Crystal record: Ag2CoSn (P4/nmm)

Ag2CoSn was built from Ag2NiSn (P21/m; itself made from Ag3Sn by substitution) by replacing Ni by Co.

PBEsol: plane-wave DFT (VASP), gave the structure
PET-OMat-S: machine-learned potential, relaxed for itself

Computing times, on virtual CPUs of a shared server
Method | k-points | One run
PBEsol (VASP) | 8×8×5 | 2.5 min on 2 CPUs
PET-OMat-S | n/a | under 1 s on 1 CPU
One run is the wall time to compute the 8-atom cell from scratch, at fixed geometry with those k-points, plus any analysis of its bands, orbitals and charges, which differs between methods.

The density of states is a broadened average over interpolated bands, and can be 20% or more from the value at the Fermi level itself. The properties listed below are for a state with no moment on Co.

The crystal is tetragonal (P4/nmm). Its primitive cell in extended XYZ format, in Å:
8
Lattice="4.0784 0 0.0004 0 4.0784 0 -0.0007 0 7.6861" pbc="T T T"
Co 1.02 3.059 0
Co 3.059 1.02 0
Ag 1.019 1.02 5.891
Ag 3.059 3.059 1.796
Ag 1.019 3.059 3.843
Ag 3.058 1.02 3.843
Sn 3.058 3.059 6.12
Sn 1.019 1.02 1.566

Formation energy (eV/atom): PBEsol gives 0.056, PET-OMat-S gives 0.086
Volume per atom (Å³): PBEsol gives 15.98, PET-OMat-S gives 16.96
Bulk modulus (GPa): PET-OMat-S gives 93
Density of states at E_F (states/eV per atom): PBEsol gives 0.47

It has no band gap in PBEsol, and the states at the Fermi level are mainly Co d.

At 0 K, PET-OMat-S finds no imaginary vibration in a supercell of 32 atoms. In PBEsol it is unstable against its elements.